BaSr3H4P4 (Imm2)

This crystal was derived from SrHN (Cmcm) by replacing 25% of the Sr by Ba in an ordered pattern, then replacing N by P.

Method
Our DFT code relaxed the cell in r2SCAN, with our DFT code's soft PAW datasets, plane waves to 500 eV, Gaussian smearing of 0.02 eV. A copy was also relaxed with the hybrid HSE06 (our DFT code) and PBEsol (our DFT code).

Computing times, on virtual CPUs of a shared AMD EPYC server
Method | k-points | One run
r2SCAN (our DFT code) | 5×5×5 | 92 s on 1 CPU
PBEsol (our DFT code) | 5×5×5 | 54 s on 1 CPU
MS-PBEl (VASP) | 5×5×5 | not given
DD-r2SCANH+SOC (our DFT code) | 3×3×3 | 2 min on 4 CPUs
HSE06 (our DFT code) | 3×3×3 | 74 s on 1 CPU
One run is the wall time to compute the 12-atom cell from scratch, at fixed geometry with those k-points, plus any analysis of its bands, orbitals and charges, which differs between methods. One run of DD-r2SCANH+SOC (our DFT code) leaves out the run for its permittivity. Semilocal runs correct the energies, forces and stresses of HSE06 (our DFT code) for a coarse k-mesh, and a single run's time leaves them out.

A machine-learned potential finds that this structure, once disturbed, distorts and gains at least 46 meV per atom. The formation energy's elemental references include orthorhombic P. The HSE06 k-mesh is coarse, which can put its gap about 0.05 eV off.

Structure
The crystal is orthorhombic, Imm2 (No. 44), with a = 6.289 Å, b = 12.763 Å, c = 6.930 Å. Its sites are H 2a (0, 0, 0.566), 2b (1/2, 0, 0.103), 4d (0, 0.1880, 0.397); P 2a (0, 0, 0.770), 2b (1/2, 0, 0.309), 4d (0, 0.2585, 0.236); Ba 2a (0, 0, 0.200); Sr 2b (0, 1/2, 0.229), 4d (0, 0.2481, 0.779).

Properties
Band gap (eV): r2SCAN gives 1.37, HSE06 gives 1.95, PBEsol gives 0.92
Formation energy (eV/atom): r2SCAN gives −0.829, HSE06 gives −0.766, PBEsol gives −0.698
Volume per atom (Å³): r2SCAN gives 23.18, HSE06 gives 23.27, PBEsol gives 22.16
Harmonic-mean electron mass (m_e): r2SCAN gives 0.561, HSE06 gives 0.593, PBEsol gives 0.571
Harmonic-mean hole mass (m_e): r2SCAN gives 0.64, HSE06 gives 0.57, PBEsol gives 0.60

In r2SCAN the gap is indirect; the valence edge is mainly P p; the conduction edge is mainly Sr d and P p. r2SCAN+D4 in our DFT code has no result, as its dispersion term jumps near this geometry.

Stability
At 0 K, r2SCAN finds it unstable, with imaginary vibration at the zone centre (down to 367i cm⁻¹).